Tetragonal SrNiRuSiGe from first principles

SrNiRuSiGe was derived from SrNiRuGe2 (I-4m2) by making a 2 + 2 superlattice of Ge and Si (001) planes.

Method
Structure relaxed by r2SCAN in the program VASP. Relaxed separately: PBEsol (Quantum ESPRESSO) and the machine-learned potential SevenNet-0.

Computing times, on virtual CPUs of a shared Intel Xeon server
Method | k-points | One run
r2SCAN (VASP) | 7×7×3 | not given
PBEsol (Quantum ESPRESSO) | 7×7×3 | 2.4 min on 8 CPUs
SevenNet-0 | n/a | under 1 s on 1 CPU
One run is the wall time to compute the 10-atom cell from scratch, at fixed geometry with those k-points, plus any analysis of its bands, orbitals and charges, which differs between methods.

The properties listed below are for a state with no moment on Ni. The density of states is a broadened average over interpolated bands, and can be 20% or more from the value at the Fermi level itself. A review of the runs doubts the density of states from r2SCAN (VASP) and PBEsol (Quantum ESPRESSO), as the k-mesh, or the interpolation on it, may be too coarse.

Structure
The crystal is tetragonal (P-4m2). Its primitive cell in fractional coordinates:
a, b, c = 4.057, 4.057, 10.945 Å; α, β, γ = 90°, 90°, 90°
Ni 0.5 0 0.25
Ni 0 0.5 0.75
Si 0.5 0.5 0.1439
Si 0 0 0.3561
Ge 0 0 0.6324
Ge 0.5 0.5 0.8676
Sr 0 0 0.0024
Sr 0.5 0.5 0.4976
Ru 0 0.5 0.25
Ru 0.5 0 0.75

Properties
Formation energy (eV/atom): r2SCAN gives −0.600, PBEsol gives −0.576, SevenNet-0 gives −0.612
Volume per atom (Å³): r2SCAN gives 18.01, PBEsol gives 17.33, SevenNet-0 gives 18.45
Bulk modulus (GPa): SevenNet-0 gives 69
Density of states within 0.4 eV of E_F (states/eV per atom): r2SCAN gives 0.43, PBEsol gives 0.47

It has no band gap in r2SCAN, and the states at the Fermi level are mainly Ru d and Ni d.

Stability
At 0 K, SevenNet-0 finds no imaginary vibration in a supercell of 40 atoms.